Computed properties of V4PdAu3Ni16 (P-43m)

V4PdAu3Ni16 was modelled from VPdNi4 (F-43m) by replacing 75% of the Pd by Au in an ordered pattern.

Method
r2SCAN: meta-GGA DFT (VASP), gave the structure
PET-OMat-S: machine-learned potential, relaxed for itself

Computing times, on virtual CPUs of a shared Intel Xeon server
Method | k-points | One run
r2SCAN (VASP) | 5×5×5 | 3.5 min on 12 CPUs
PET-OMat-S | n/a | under 1 s on 1 CPU
One run is the wall time to compute the 24-atom cell from scratch, at fixed geometry with those k-points, plus any analysis of its bands, orbitals and charges, which differs between methods.

The properties listed below are for a state with no moment on Ni. The density of states is a broadened average over interpolated bands, and can be 20% or more from the value at the Fermi level itself. A review of the runs doubts the density of states, as the average over energy may be far from the value at the Fermi level itself, and can even change the other way.

Structure
The crystal is cubic, P-43m (No. 215), with a = 6.575 Å. Its sites are V 4e (0.255, 0.255, 0.255); Ni 12i (0.126, 0.376, 0.624), 4e (0.125, 0.125, 0.875); Au 3d (0, 0, 1/2); Pd 1b (1/2, 1/2, 1/2).

Properties
Property | Method and value
Formation energy (eV/atom) | r2SCAN gives −0.056, PET-OMat-S gives −0.081
Volume per atom (Å³) | r2SCAN gives 11.84, PET-OMat-S gives 12.17
Bulk modulus (GPa) | PET-OMat-S gives 189
Density of states within 0.4 eV of E_F (states/eV per atom) | r2SCAN gives 1.04

It has no band gap in r2SCAN, and the states at the Fermi level are mainly Ni d and V d.

Stability
At 0 K, PET-OMat-S finds no imaginary vibration at the zone centre. Its r2SCAN energy of mixing from VPdNi4 and VAuNi4 in the F-43m structure is −3 meV/atom.